Relaxed structures: BaRh2Sn

Biaxial strain was applied to BaRh2Sn in the (10-10) plane. Positive strain is tensile. Indices refer to the conventional cell of the ordered crystal (P63/mmc). The atoms and the rest of the lattice relaxed, so that the only stress is the imposed one.

BaRh2Sn (P63/mmc), relaxed in r2SCAN:
{"group": "P6_3/mmc", "cell": {"a": 4.569, "c": 11.196}, "sites": [["Ba", "2c", "1/3", "2/3", 0.25], ["Rh", "4f", "1/3", "2/3", 0.5332], ["Sn", "2a", 0, 0, 0]]}

BaRh2Sn (P63/mmc), -1% biaxial strain in the (10-10) plane, relaxed in r2SCAN:
{"group": "Cmcm", "cell": {"a": 4.524, "b": 7.963, "c": 11.082}, "sites": [["Ba", "4c", 0, 0.3325, 0.75], ["Rh", "8f", 0, 0.333, 0.0343], ["Sn", "4a", 0, 0, 0]]}

BaRh2Sn (P63/mmc), -1% biaxial strain in the (10-10) plane, relaxed in PBEsol:
{"group": "Cmcm", "cell": {"a": 4.501, "b": 7.918, "c": 10.868}, "sites": [["Ba", "4c", 0, 0.3326, 0.75], ["Rh", "8f", 0, 0.3329, 0.0346], ["Sn", "4a", 0, 0, 0]]}

BaRh2Sn (P63/mmc), -1% biaxial strain in the (10-10) plane, relaxed in HSE06:
{"group": "Cmcm", "cell": {"a": 4.468, "b": 7.857, "c": 10.994}, "sites": [["Ba", "4c", 0, 0.3331, 0.75], ["Rh", "8f", 0, 0.333, 0.0462], ["Sn", "4a", 0, 0, 0]]}

BaRh2Sn (P63/mmc), -2% biaxial strain in the (10-10) plane, relaxed in r2SCAN:
{"group": "Cmcm", "cell": {"a": 4.478, "b": 8.015, "c": 10.97}, "sites": [["Ba", "4c", 0, 0.3316, 0.75], ["Rh", "8f", 0, 0.3327, 0.0356], ["Sn", "4a", 0, 0, 0]]}

BaRh2Sn (P63/mmc), -2% biaxial strain in the (10-10) plane, relaxed in PBEsol:
{"group": "Cmcm", "cell": {"a": 4.456, "b": 7.962, "c": 10.758}, "sites": [["Ba", "4c", 0, 0.3319, 0.75], ["Rh", "8f", 0, 0.3326, 0.0366], ["Sn", "4a", 0, 0, 0]]}

BaRh2Sn (P63/mmc), -2% biaxial strain in the (10-10) plane, relaxed in HSE06:
{"group": "Cmcm", "cell": {"a": 4.423, "b": 7.904, "c": 10.883}, "sites": [["Ba", "4c", 0, 0.3331, 0.75], ["Rh", "8f", 0, 0.3326, 0.0478], ["Sn", "4a", 0, 0, 0]]}

BaRh2Sn (P63/mmc), -3% biaxial strain in the (10-10) plane, relaxed in r2SCAN:
{"group": "Cmcm", "cell": {"a": 4.433, "b": 8.069, "c": 10.858}, "sites": [["Ba", "4c", 0, 0.3307, 0.75], ["Rh", "8f", 0, 0.3324, 0.0371], ["Sn", "4a", 0, 0, 0]]}

BaRh2Sn (P63/mmc), -3% biaxial strain in the (10-10) plane, relaxed in HSE06:
{"group": "Cmcm", "cell": {"a": 4.378, "b": 7.95, "c": 10.772}, "sites": [["Ba", "4c", 0, 0.333, 0.75], ["Rh", "8f", 0, 0.3321, 0.0494], ["Sn", "4a", 0, 0, 0]]}

BaRh2Sn (P63/mmc), -3% biaxial strain in the (10-10) plane, other dimensions held, relaxed in r2SCAN:
{"group": "Cmcm", "cell": {"a": 4.433, "b": 7.915, "c": 10.858}, "sites": [["Ba", "4c", 0, 0.3328, 0.75], ["Rh", "8f", 0, 0.3322, 0.0448], ["Sn", "4a", 0, 0, 0]]}

BaRh2Sn (P63/mmc), -3% biaxial strain in the (10-10) plane, other dimensions held, relaxed in PBEsol:
{"group": "Cmcm", "cell": {"a": 4.41, "b": 7.875, "c": 10.648}, "sites": [["Ba", "4c", 0, 0.3331, 0.75], ["Rh", "8f", 0, 0.332, 0.0477], ["Sn", "4a", 0, 0, 0]]}

BaRh2Sn (P63/mmc), -3% biaxial strain in the (10-10) plane, other dimensions held, relaxed in HSE06:
{"group": "Cmcm", "cell": {"a": 4.378, "b": 7.817, "c": 10.772}, "sites": [["Ba", "4c", 0, 0.3338, 0.75], ["Rh", "8f", 0, 0.3324, 0.0522], ["Sn", "4a", 0, 0, 0]]}
